Relaxed structures: In4AlP5

Films of In4AlP5 with (11-20) faces were cut to different thicknesses. Each has the bulk's composition, and bare surfaces. Indices refer to the conventional cell of the ordered crystal (R3m). On the cubic axes of the simpler crystal in which Al and In aren't told apart, (11-20) is of the type {110}. The in-plane lattice was held at the bulk's, and all atoms relaxed.

The (11-20) surface of In4AlP5 (R3m), 4.1 Å film, relaxed in PBE (Quantum ESPRESSO):
20
Lattice="17.1279 0.0007 0 -1.0051 7.115 0 0 0 15.0737" pbc="T T F"
P 11.215 0.127 6.216
P 14.27 3.033 6.213
P 0.199 5.936 6.213
P 4.29 1.731 6.255
P 7.054 4.395 6.503
In 13.459 0.829 7.199
In 16.52 3.727 7.19
In 2.451 6.631 7.176
Al 6.333 2.283 7.251
In 9.356 5.108 7.299
In 9.859 1.551 7.775
Al 5.831 5.84 7.823
In 17.023 0.169 7.884
In 2.953 3.073 7.897
In 12.956 4.387 7.874
P 7.557 0.837 8.571
P 3.787 5.288 8.819
P 0.701 2.378 8.86
P 10.712 3.685 8.858
P 13.768 6.59 8.861

The (11-20) surface of In4AlP5 (R3m), 6.2 Å film, relaxed in PBE (Quantum ESPRESSO):
30
Lattice="17.1279 0.0007 0 -1.0051 7.115 0 0 0 17.1475" pbc="T T F"
P 10.989 0.353 6.235
P 14.11 3.214 6.226
P 0.05 6.102 6.223
P 4.208 1.858 6.253
P 6.883 4.536 6.479
In 13.427 0.834 6.799
In 16.54 3.711 6.793
In 9.333 5.096 6.847
In 2.479 6.601 6.788
Al 6.369 2.296 7.016
P 7.521 0.868 8.574
In 10.128 1.22 8.574
P 0.723 2.372 8.574
In 3.303 2.722 8.574
P 10.697 3.744 8.574
In 13.282 4.064 8.574
P 3.768 5.26 8.574
Al 6.148 5.506 8.574
P 13.748 6.617 8.574
In -0.786 6.941 8.574
Al 6.369 2.296 10.132
In 13.427 0.834 10.348
In 9.333 5.096 10.301
In 16.54 3.711 10.355
In 2.479 6.601 10.359
P 6.883 4.536 10.668
P 10.989 0.353 10.913
P 4.208 1.858 10.895
P 14.11 3.214 10.921
P 0.05 6.102 10.924

The (11-20) surface of In4AlP5 (R3m), 8.3 Å film, relaxed in PBE (Quantum ESPRESSO):
40
Lattice="17.1279 0.0007 0 -1.0051 7.115 0 0 0 19.2212" pbc="T T F"
P 10.989 0.339 6.189
P 4.225 1.852 6.227
P 14.089 3.218 6.18
P 0.081 6.096 6.176
P 6.878 4.536 6.556
In 13.381 0.88 6.897
In 16.479 3.763 6.88
In 2.465 6.639 6.905
In 9.301 5.148 6.996
Al 6.322 2.32 7.152
In 10.065 1.291 8.411
In 3.197 2.799 8.401
In 13.198 4.147 8.421
In -0.854 7.025 8.4
P 7.493 0.908 8.65
P 0.651 2.428 8.613
Al 6.104 5.574 8.553
P 13.715 6.664 8.608
P 10.646 3.785 8.654
P 3.736 5.299 8.652
P 11.149 0.228 10.567
P 4.238 1.742 10.569
P 14.217 3.107 10.613
P 6.991 4.465 10.572
P 0.148 5.986 10.608
Al 6.606 2.016 10.668
In 13.701 0.589 10.8
In -0.351 3.467 10.821
In 9.562 4.849 10.81
In 2.694 6.357 10.82
Al 5.819 5.878 12.069
In 9.803 1.59 12.225
In 16.982 0.206 12.341
In 2.967 3.082 12.316
In 12.879 4.438 12.324
P 7.381 0.979 12.665
P 0.584 2.539 13.046
P 10.487 3.896 13.032
P 3.723 5.409 12.994
P 13.587 6.775 13.042
